Relaxed structures: Sc3Ga2AlN6

In Sc3Ga2AlN6, one N atom in 18 (site 4 of 6) was replaced by C, O or S. All runs used one cell of 36 atoms, in which the atoms and the lattice relaxed.

C substituting for N (site 4 of 6) in Sc3Ga2AlN6 (Cm), 1 in 18, spin-polarized, relaxed in PBE:
36
Lattice="-0.7995 -5.1075 -5.6923 0.7995 -5.1075 5.6923 -7.7814 0 0.232" pbc="T T T"
Ga -5.493 -5.107 -4.873
Sc -2.458 -5.107 -4.675
N -4.129 -5.107 -3.281
N -1.043 -5.107 -3.109
Ga -7.818 -6.813 -2.952
Ga -7.818 -3.402 -2.952
Sc -4.901 -6.813 -2.393
Sc -4.901 -3.402 -2.393
Sc -2.425 -8.461 -1.535
Sc -2.471 -5.107 -1.491
Sc -2.425 -1.754 -1.535
N -6.686 -6.81 -1.279
N -6.686 -3.405 -1.279
N -3.498 -6.794 -0.769
N -3.498 -3.421 -0.769
Al -7.04 -8.523 -0.379
Al -7.04 -5.107 -0.371
Al -7.04 -1.692 -0.379
N -1.029 -8.522 0.013
N -1.026 -5.107 0.01
N -1.029 -1.693 0.013
Ga -4.687 -6.825 0.805
Ga -4.687 -3.39 0.805
Sc -1.643 -6.812 1
Sc -1.643 -3.403 1
N -5.753 -8.512 1.145
N -5.72 -5.107 1.139
N -5.753 -1.703 1.145
N -3.326 -6.824 2.358
N -3.326 -3.391 2.358
N -0.224 -6.812 2.552
N -0.224 -3.403 2.552
Ga -7.023 -5.107 2.739
Sc -4.096 -5.107 3.25
N -5.875 -5.107 4.393
C -2.669 -5.107 4.953

O substituting for N (site 4 of 6) in Sc3Ga2AlN6 (Cm), 1 in 18, relaxed in PBE:
36
Lattice="-0.8803 -5.0891 -5.7239 0.8803 -5.0891 5.7239 -7.8039 0 0.1265" pbc="T T T"
Ga -5.648 -5.089 -4.897
Sc -2.44 -5.089 -4.644
N -4.234 -5.089 -3.47
N -1.058 -5.089 -3.115
Ga -7.857 -6.789 -3.049
Ga -7.857 -3.389 -3.049
Sc -4.889 -6.778 -2.443
Sc -4.889 -3.4 -2.443
Sc -2.459 -8.515 -1.538
Sc -2.422 -5.089 -1.469
Sc -2.459 -1.664 -1.538
N -6.711 -6.786 -1.397
N -6.711 -3.392 -1.397
N -3.492 -6.801 -0.827
N -3.492 -3.377 -0.827
Al -7.078 -8.489 -0.497
Al -7.043 -5.089 -0.467
Al -7.078 -1.689 -0.497
N -1.054 -8.515 -0.015
N -1.009 -5.089 0.025
N -1.054 -1.663 -0.015
Ga -4.692 -6.802 0.746
Ga -4.692 -3.376 0.746
N -5.777 -8.481 1.005
Sc -1.624 -6.799 1.012
Sc -1.624 -3.379 1.012
N -5.777 -1.697 1.005
N -5.734 -5.089 1.052
N -3.337 -6.798 2.306
N -3.337 -3.38 2.306
N -0.206 -6.806 2.582
N -0.206 -3.372 2.582
Ga -7.023 -5.089 2.662
Sc -4.089 -5.089 3.159
N -5.841 -5.089 4.307
O -2.747 -5.089 4.871

S substituting for N (site 4 of 6) in Sc3Ga2AlN6 (Cm), 1 in 18, spin-polarized, relaxed in PBE:
36
Lattice="-0.8349 -5.0896 -5.8035 0.8349 -5.0896 5.8035 -7.8805 0 0.1995" pbc="T T T"
Sc -2.471 -5.09 -4.726
Ga -5.789 -5.09 -4.61
N -4.247 -5.09 -3.302
N -1.069 -5.09 -3.164
Ga -7.916 -6.788 -3.011
Ga -7.916 -3.391 -3.011
Sc -4.898 -6.827 -2.351
Sc -4.898 -3.352 -2.351
Sc -2.318 -8.434 -1.625
Sc -2.318 -1.745 -1.625
Sc -2.44 -5.09 -1.503
N -6.759 -6.795 -1.342
N -6.759 -3.384 -1.342
N -3.49 -6.799 -0.791
N -3.49 -3.38 -0.791
Al -7.123 -8.516 -0.433
Al -7.101 -5.09 -0.396
Al -7.123 -1.663 -0.433
N -1.022 -8.523 -0.017
N -1.009 -5.09 0.005
N -1.022 -1.657 -0.017
Ga -4.731 -6.86 0.77
Ga -4.731 -3.319 0.77
Sc -1.654 -6.801 0.991
Sc -1.654 -3.378 0.991
N -5.904 -8.47 1.137
N -5.771 -5.09 1.129
N -5.904 -1.71 1.137
N -3.38 -6.825 2.311
N -3.38 -3.354 2.311
N -0.215 -6.814 2.545
N -0.215 -3.365 2.545
Ga -7.148 -5.09 2.752
Sc -4.289 -5.09 3.001
N -5.945 -5.09 4.367
S -2.911 -5.09 5.113
